Relaxed structures: Nb2W3C2N3

In Nb2W3C2N3, every Nb atom was replaced by Ti or Ta. Each began in the structure of Nb2W3C2N3, and the atoms and the lattice relaxed within its symmetry.

Nb2W3C2N3 (P3m1), relaxed in r2SCAN (our DFT code):
{"group": "P3m1", "cell": {"a": 2.924, "c": 14.308}, "sites": [["C", "1a", 0, 0, 0.0042], ["C", "1a", 0, 0, 0.4073], ["N", "1a", 0, 0, 0.1958], ["N", "1a", 0, 0, 0.6015], ["N", "1a", 0, 0, 0.7918], ["Nb", "1b", "1/3", "2/3", 0.3011], ["Nb", "1b", "1/3", "2/3", 0.9001], ["W", "1b", "1/3", "2/3", 0.0991], ["W", "1b", "1/3", "2/3", 0.5004], ["W", "1b", "1/3", "2/3", 0.6987]]}

Nb2W3C2N3 (P3m1), relaxed in PBEsol (our DFT code):
{"group": "P3m1", "cell": {"a": 2.909, "c": 14.23}, "sites": [["C", "1a", 0, 0, 0.0038], ["C", "1a", 0, 0, 0.4067], ["N", "1a", 0, 0, 0.1962], ["N", "1a", 0, 0, 0.6014], ["N", "1a", 0, 0, 0.7926], ["Nb", "1b", "1/3", "2/3", 0.3009], ["Nb", "1b", "1/3", "2/3", 0.8997], ["W", "1b", "1/3", "2/3", 0.0993], ["W", "1b", "1/3", "2/3", 0.5007], ["W", "1b", "1/3", "2/3", 0.6989]]}

Nb2W3C2N3 (P3m1), relaxed in SOGGA11 (VASP):
{"group": "P3m1", "cell": {"a": 2.923, "c": 14.224}, "sites": [["C", "1a", 0, 0, 0.0033], ["C", "1a", 0, 0, 0.4063], ["N", "1a", 0, 0, 0.1964], ["N", "1a", 0, 0, 0.6018], ["N", "1a", 0, 0, 0.7929], ["Nb", "1b", "1/3", "2/3", 0.3005], ["Nb", "1b", "1/3", "2/3", 0.8994], ["W", "1b", "1/3", "2/3", 0.0994], ["W", "1b", "1/3", "2/3", 0.5008], ["W", "1b", "1/3", "2/3", 0.6993]]}

Nb2W3C2N3 (P3m1), relaxed in vdW-DF3-opt2 (Quantum ESPRESSO):
{"group": "P3m1", "cell": {"a": 2.924, "c": 14.324}, "sites": [["C", "1a", 0, 0, 0.0038], ["C", "1a", 0, 0, 0.4065], ["N", "1a", 0, 0, 0.1963], ["N", "1a", 0, 0, 0.6013], ["N", "1a", 0, 0, 0.7929], ["Nb", "1b", "1/3", "2/3", 0.3008], ["Nb", "1b", "1/3", "2/3", 0.8999], ["W", "1b", "1/3", "2/3", 0.0992], ["W", "1b", "1/3", "2/3", 0.5004], ["W", "1b", "1/3", "2/3", 0.699]]}

Nb2W3C2N3 (P3m1), relaxed in r2SCAN+SOC (our DFT code):
{"group": "P3m1", "cell": {"a": 2.922, "c": 14.311}, "sites": [["C", "1a", 0, 0, 0.0043], ["C", "1a", 0, 0, 0.4072], ["N", "1a", 0, 0, 0.1958], ["N", "1a", 0, 0, 0.6014], ["N", "1a", 0, 0, 0.7919], ["Nb", "1b", "1/3", "2/3", 0.3011], ["Nb", "1b", "1/3", "2/3", 0.9001], ["W", "1b", "1/3", "2/3", 0.0991], ["W", "1b", "1/3", "2/3", 0.5004], ["W", "1b", "1/3", "2/3", 0.6987]]}

Nb2W3C2N3 (P3m1), relaxed in HSE06 (our DFT code):
{"group": "P3m1", "cell": {"a": 2.909, "c": 14.222}, "sites": [["C", "1a", 0, 0, 0.0039], ["C", "1a", 0, 0, 0.407], ["N", "1a", 0, 0, 0.196], ["N", "1a", 0, 0, 0.6014], ["N", "1a", 0, 0, 0.7922], ["Nb", "1b", "1/3", "2/3", 0.301], ["Nb", "1b", "1/3", "2/3", 0.9], ["W", "1b", "1/3", "2/3", 0.0992], ["W", "1b", "1/3", "2/3", 0.5005], ["W", "1b", "1/3", "2/3", 0.6989]]}

Ti2W3C2N3 (P3m1), spin-polarized, relaxed in PBEsol (our DFT code):
{"group": "P3m1", "cell": {"a": 2.877, "c": 13.954}, "sites": [["C", "1a", 0, 0, 0.0027], ["C", "1a", 0, 0, 0.4025], ["N", "1a", 0, 0, 0.1978], ["N", "1a", 0, 0, 0.6018], ["N", "1a", 0, 0, 0.7963], ["Ti", "1b", "1/3", "2/3", 0.2988], ["Ti", "1b", "1/3", "2/3", 0.9017], ["W", "1b", "1/3", "2/3", 0.0994], ["W", "1b", "1/3", "2/3", 0.4974], ["W", "1b", "1/3", "2/3", 0.7014]]}

Ti2W3C2N3 (P3m1), spin-polarized, relaxed in HSE06 (our DFT code):
{"group": "P3m1", "cell": {"a": 2.88, "c": 13.97}, "sites": [["C", "1a", 0, 0, 0.0031], ["C", "1a", 0, 0, 0.4032], ["N", "1a", 0, 0, 0.198], ["N", "1a", 0, 0, 0.6015], ["N", "1a", 0, 0, 0.795], ["Ti", "1b", "1/3", "2/3", 0.2988], ["Ti", "1b", "1/3", "2/3", 0.9025], ["W", "1b", "1/3", "2/3", 0.0993], ["W", "1b", "1/3", "2/3", 0.4974], ["W", "1b", "1/3", "2/3", 0.7012]]}

Ta2W3C2N3 (P3m1), relaxed in SOGGA11 (VASP):
{"group": "P3m1", "cell": {"a": 2.93, "c": 14.271}, "sites": [["C", "1a", 0, 0, 0.0035], ["C", "1a", 0, 0, 0.4068], ["N", "1a", 0, 0, 0.1965], ["N", "1a", 0, 0, 0.6016], ["N", "1a", 0, 0, 0.7931], ["Ta", "1b", "1/3", "2/3", 0.3008], ["Ta", "1b", "1/3", "2/3", 0.899], ["W", "1b", "1/3", "2/3", 0.0991], ["W", "1b", "1/3", "2/3", 0.5011], ["W", "1b", "1/3", "2/3", 0.6986]]}

Ta2W3C2N3 (P3m1), relaxed in vdW-DF3-opt2 (Quantum ESPRESSO):
{"group": "P3m1", "cell": {"a": 2.923, "c": 14.319}, "sites": [["C", "1a", 0, 0, 0.0032], ["C", "1a", 0, 0, 0.4057], ["N", "1a", 0, 0, 0.197], ["N", "1a", 0, 0, 0.6012], ["N", "1a", 0, 0, 0.7942], ["Ta", "1b", "1/3", "2/3", 0.301], ["Ta", "1b", "1/3", "2/3", 0.8999], ["W", "1b", "1/3", "2/3", 0.0989], ["W", "1b", "1/3", "2/3", 0.5002], ["W", "1b", "1/3", "2/3", 0.6988]]}

Ta2W3C2N3 (P3m1), relaxed in r2SCAN+SOC (our DFT code):
{"group": "P3m1", "cell": {"a": 2.919, "c": 14.292}, "sites": [["C", "1a", 0, 0, 0.0035], ["C", "1a", 0, 0, 0.4061], ["N", "1a", 0, 0, 0.1967], ["N", "1a", 0, 0, 0.6012], ["N", "1a", 0, 0, 0.7937], ["Ta", "1b", "1/3", "2/3", 0.3011], ["Ta", "1b", "1/3", "2/3", 0.9001], ["W", "1b", "1/3", "2/3", 0.0988], ["W", "1b", "1/3", "2/3", 0.5001], ["W", "1b", "1/3", "2/3", 0.6987]]}

Ta2W3C2N3 (P3m1), relaxed in HSE06 (our DFT code):
{"group": "P3m1", "cell": {"a": 2.911, "c": 14.217}, "sites": [["C", "1a", 0, 0, 0.0034], ["C", "1a", 0, 0, 0.4067], ["N", "1a", 0, 0, 0.1965], ["N", "1a", 0, 0, 0.6015], ["N", "1a", 0, 0, 0.7929], ["Ta", "1b", "1/3", "2/3", 0.3012], ["Ta", "1b", "1/3", "2/3", 0.8997], ["W", "1b", "1/3", "2/3", 0.0989], ["W", "1b", "1/3", "2/3", 0.5007], ["W", "1b", "1/3", "2/3", 0.6986]]}
